Crystal record: H2HgNBr (Pmma)

This crystal was modelled from H2HgNCl (Pmma) by replacing Cl by Br.

VASP relaxed the cell in HSE06+D3, with PBE PAW potentials (H, N, Br, Hg), a 520 eV cutoff, Gaussian smearing of 0.02 eV, 25% exact exchange screened at 0.2 1/Å, and energies, forces and stresses corrected to twice the k-points along each axis by r2SCAN's change. A copy was also relaxed with r2SCAN+D3(BJ) (VASP).

Computing times, on virtual CPUs of a shared Intel Xeon server
Method | k-points | One run
HSE06+D3 (VASP) | 2×3×3 | 6.4 min on 1 CPU
r2SCAN+D3(BJ) (VASP) | 4×6×5 | 3.1 min on 1 CPU
DD-RSH-CAM (VASP) | 2×3×3 | 1.8 min on 4 CPUs
HSE06+BSE (VASP) | 5×8×7 | 58 min on 16 CPUs
One run is the wall time to compute the 10-atom cell from scratch, at fixed geometry with those k-points, plus any analysis of its bands, orbitals and charges, which differs between methods. One run of DD-RSH-CAM (VASP) leaves out the run for its permittivity. Semilocal runs correct the energies, forces and stresses of HSE06+D3 (VASP) for a coarse k-mesh, and a single run's time leaves them out. The time of a method with +BSE in its name includes its semilocal bands and screening, but not the run whose gap it borrows.

Spin-orbit coupling is left out of the properties listed below, though the crystal holds Hg. The formation energy's elemental references include the Br2 molecule. HSE06+D3 (VASP): In tests on layered crystals, this functional mostly had a layer's own lattice within 1%, but put the layers 2 to 3% too far apart. The HSE06+D3 k-mesh is coarse, which can put its gap about 0.1 eV off.

data_H2HgNBr
_symmetry_space_group_name_H-M 'Pmma'
_symmetry_Int_Tables_number 51
_cell_length_a 6.854
_cell_length_b 4.528
_cell_length_c 5.343
_cell_angle_alpha 90
_cell_angle_beta 90
_cell_angle_gamma 90
loop_
_atom_site_label
_atom_site_fract_x
_atom_site_fract_y
_atom_site_fract_z
H1 0.25 0.1799 0.3413
N1 0.25 0 0.2256
Br1 0.25 0.5 0.7166
Hg1 0 0 0

Property | HSE06+D3 | r2SCAN+D3(BJ)
Band gap (eV) | 3.30 | 2.48
Formation energy (eV/atom) | n/a | −0.401
Volume per atom (Å³) | 16.58 | 16.47
Bulk modulus (GPa) | 30 | 32

In HSE06+D3 the gap is indirect; the conduction edge is mainly Hg d, Hg s and N s. Local-orbital LDA in the program SIESTA disagrees on the formation energy, giving −0.665 eV/atom. The hybrid DD-RSH-CAM in the program VASP disagrees on the band gap, giving 4.22 eV. Excitons were added by the Bethe-Salpeter equation (HSE06+BSE, in VASP), on r2SCAN bands moved rigidly to the gap of HSE06+D3. In tests, such excitons' binding energies lay 10 to 90% above those of published calculations. The ions are held still. In a polar crystal their screening weakens the real binding, at times severalfold if it is well under 1 eV. The equation's k-mesh and limited bands can put its refractive index 5% off, or 10% near the absorption edge. HSE06's gap is often 1 to 3 eV too narrow in a wide-gap crystal, and about 1 eV in a thin film, which puts the excitons too low by as much, and an index up to 15% too high. In HSE06+BSE, the lowest direct exciton's binding energy is 0.46 eV and the mean refractive index at 589 nm is 2.17. The binding energy counts from the smallest direct gap, and that exciton is dark or weak.

The measured lattice constant b is 4.487 Å (quoted by Nijssen et al., 1952), while HSE06+D3 gives 4.528 Å. The measured lattice constant c is 5.439 Å (quoted by Nijssen et al., 1952), while HSE06+D3 gives 5.343 Å. The measured lattice constant a is 6.761 Å (quoted by Nijssen et al., 1952), while HSE06+D3 gives 6.854 Å. The measured volume per atom is 16.5 Å³ (quoted by Nijssen et al., 1952), while HSE06+D3 gives 16.58 Å³.

At 0 K, rev-vdW-DF2 in the program Quantum ESPRESSO finds no imaginary vibration at the zone centre.